Relaxed structures: Nb3CN2

In Nb3CN2, every N atom was replaced by O or P. Each began in the structure of Nb3CN2, and the atoms and the lattice relaxed within its symmetry.

Nb3CN2 (P-3m1), unstable to distortion according to a learned potential, relaxed in PBEsol (VASP):
{"group": "P-3m1", "cell": {"a": 3.104, "c": 7.678}, "sites": [["C", "1a", 0, 0, 0], ["N", "2d", "1/3", "2/3", 0.3347], ["Nb", "1b", 0, 0, 0.5], ["Nb", "2d", "1/3", "2/3", 0.8375]]}

Nb3CO2 (P-3m1), held on the lattice of Nb3CN2, relaxed in PBEsol (VASP):
{"group": "P-3m1", "cell": {"a": 3.103, "c": 7.679}, "sites": [["C", "1a", 0, 0, 0], ["Nb", "1b", 0, 0, 0.5], ["Nb", "2d", "1/3", "2/3", 0.8523], ["O", "2d", "1/3", "2/3", 0.329]]}
